Relaxed structures: Li4MnCo3O8

Biaxial strain was applied to Li4MnCo3O8 in the (0001) plane. Positive strain is tensile. Indices refer to the conventional cell of the ordered crystal (R-3m). On the cubic axes of the simpler crystal in which Li and Co aren't told apart, (0001) is of the type {111}. The atoms and the rest of the lattice relaxed, so that the only stress is the imposed one.

Li4MnCo3O8 (R-3m), -1% biaxial strain in the (0001) plane, spin-polarized, relaxed in PBE:
{"group": "R-3m", "cell": {"a": 5.664, "c": 14.184}, "sites": [["Co", "9e", 0, 0.5, 0], ["Li", "3b", 0, 0, 0.5], ["Li", "9d", 0, 0.5, 0.5], ["Mn", "3a", 0, 0, 0], ["O", "6c", 0, 0, 0.2592], ["O", "18h", 0.0003, 0.5001, 0.7398]]}

Li4MnCo3O8 (R-3m), -2% biaxial strain in the (0001) plane, spin-polarized, relaxed in PBE:
{"group": "R-3m", "cell": {"a": 5.607, "c": 14.273}, "sites": [["Co", "9e", 0, 0.5, 0], ["Li", "3b", 0, 0, 0.5], ["Li", "9d", 0, 0.5, 0.5], ["Mn", "3a", 0, 0, 0], ["O", "6c", 0, 0, 0.2588], ["O", "18h", 0, 0.5, 0.7403]]}

Li4MnCo3O8 (R-3m), -3% biaxial strain in the (0001) plane, spin-polarized, relaxed in PBE:
{"group": "R-3m", "cell": {"a": 5.55, "c": 14.363}, "sites": [["Co", "9e", 0, 0.5, 0], ["Li", "3b", 0, 0, 0.5], ["Li", "9d", 0, 0.5, 0.5], ["Mn", "3a", 0, 0, 0], ["O", "6c", 0, 0, 0.2583], ["O", "18h", 0.0002, 0.5001, 0.2593]]}

Li4MnCo3O8 (R-3m), -3% biaxial strain in the (0001) plane, other dimensions held, spin-polarized, relaxed in PBE:
{"group": "R-3m", "cell": {"a": 5.55, "c": 14.1}, "sites": [["Co", "9e", 0, 0.5, 0], ["Li", "3b", 0, 0, 0.5], ["Li", "9d", 0, 0.5, 0.5], ["Mn", "3a", 0, 0, 0], ["O", "6c", 0, 0, 0.2577], ["O", "18h", 0.0003, 0.5002, 0.2585]]}
